Relaxed structures: Ag8Pb

In Ag8Pb, every Pb atom was replaced by Al, Ge, In or Sn. Each began in the structure of Ag8Pb, and the atoms and the lattice relaxed within its symmetry.

Ag8Pb (I4/mmm), relaxed in SOGGA11 (VASP):
{"group": "I4/mmm", "cell": {"a": 9.1, "c": 4.279}, "sites": [["Ag", "8h", 0.1724, 0.1724, 0.5], ["Ag", "8i", 0, 0.3388, 0], ["Pb", "2a", 0, 0, 0]]}

Ag8Al (I4/mmm), relaxed in SOGGA11 (VASP):
{"group": "I4/mmm", "cell": {"a": 8.838, "c": 4.191}, "sites": [["Ag", "8h", 0.1632, 0.1632, 0.5], ["Ag", "8i", 0, 0.3298, 0], ["Al", "2a", 0, 0, 0]]}

Ag8Ge (I4/mmm), relaxed in r2SCAN (VASP):
{"group": "I4/mmm", "cell": {"a": 8.716, "c": 4.102}, "sites": [["Ag", "8h", 0.1663, 0.1663, 0.5], ["Ag", "8i", 0, 0.3334, 0], ["Ge", "2a", 0, 0, 0]]}

Ag8Ge (I4/mmm), relaxed in PBEsol (VASP):
{"group": "I4/mmm", "cell": {"a": 8.607, "c": 4.051}, "sites": [["Ag", "8h", 0.1663, 0.1663, 0.5], ["Ag", "8i", 0, 0.3331, 0], ["Ge", "2a", 0, 0, 0]]}

Ag8Ge (I4/mmm), relaxed in SOGGA11 (VASP):
{"group": "I4/mmm", "cell": {"a": 8.91, "c": 4.189}, "sites": [["Ag", "8h", 0.1659, 0.1659, 0.5], ["Ag", "8i", 0, 0.3331, 0], ["Ge", "2a", 0, 0, 0]]}

Ag8In (I4/mmm), relaxed in PBEsol (VASP):
{"group": "I4/mmm", "cell": {"a": 8.645, "c": 4.122}, "sites": [["Ag", "8h", 0.1686, 0.1686, 0.5], ["Ag", "8i", 0, 0.3354, 0], ["In", "2a", 0, 0, 0]]}

Ag8In (I4/mmm), relaxed in SOGGA11 (VASP):
{"group": "I4/mmm", "cell": {"a": 8.933, "c": 4.305}, "sites": [["Ag", "8h", 0.1684, 0.1684, 0.5], ["Ag", "8i", 0, 0.3355, 0], ["In", "2a", 0, 0, 0]]}

Ag8Sn (I4/mmm), relaxed in SOGGA11 (VASP):
{"group": "I4/mmm", "cell": {"a": 9.014, "c": 4.261}, "sites": [["Ag", "8h", 0.1692, 0.1692, 0.5], ["Ag", "8i", 0, 0.3364, 0], ["Sn", "2a", 0, 0, 0]]}

Ag8Al (I4/mmm), held on the lattice of Ag8Pb, relaxed in r2SCAN (VASP):
{"group": "I4/mmm", "cell": {"a": 8.916, "c": 4.185}, "sites": [["Ag", "8h", 0.1632, 0.1632, 0.5], ["Ag", "8i", 0, 0.3307, 0], ["Al", "2a", 0, 0, 0]]}

Ag8Al (I4/mmm), held on the lattice of Ag8Pb, relaxed in PBEsol (VASP):
{"group": "I4/mmm", "cell": {"a": 8.787, "c": 4.136}, "sites": [["Ag", "8h", 0.164, 0.164, 0.5], ["Ag", "8i", 0, 0.331, 0], ["Al", "2a", 0, 0, 0]]}

Ag8Al (I4/mmm), held on the lattice of Ag8Pb, relaxed in SOGGA11 (VASP):
{"group": "I4/mmm", "cell": {"a": 9.1, "c": 4.279}, "sites": [["Ag", "8h", 0.1625, 0.1625, 0.5], ["Ag", "8i", 0, 0.3299, 0], ["Al", "2a", 0, 0, 0]]}
